Relaxed structures: YGa

In YGa, every Ga atom was replaced by Si or Ge. Each began in the structure of YGa, and the atoms and the lattice relaxed within its symmetry.

YGa (Cmcm), relaxed in LDA (Quantum ESPRESSO):
{"group": "Cmcm", "cell": {"a": 4.227, "b": 10.664, "c": 3.967}, "sites": [["Ga", "4c", 0, 0.4245, 0.75], ["Y", "4c", 0, 0.1403, 0.75]]}

YSi (Cmcm), relaxed in LDA (Quantum ESPRESSO):
{"group": "Cmcm", "cell": {"a": 4.203, "b": 10.372, "c": 3.776}, "sites": [["Si", "4c", 0, 0.4237, 0.75], ["Y", "4c", 0, 0.1405, 0.75]]}

YSi (Cmcm), held on the lattice of YGa, relaxed in PBEsol (VASP):
{"group": "Cmcm", "cell": {"a": 4.279, "b": 10.788, "c": 4.012}, "sites": [["Si", "4c", 0, 0.4238, 0.75], ["Y", "4c", 0, 0.139, 0.75]]}

YSi (Cmcm), held on the lattice of YGa, relaxed in LDA (Quantum ESPRESSO):
{"group": "Cmcm", "cell": {"a": 4.227, "b": 10.664, "c": 3.966}, "sites": [["Si", "4c", 0, 0.4237, 0.75], ["Y", "4c", 0, 0.1392, 0.75]]}
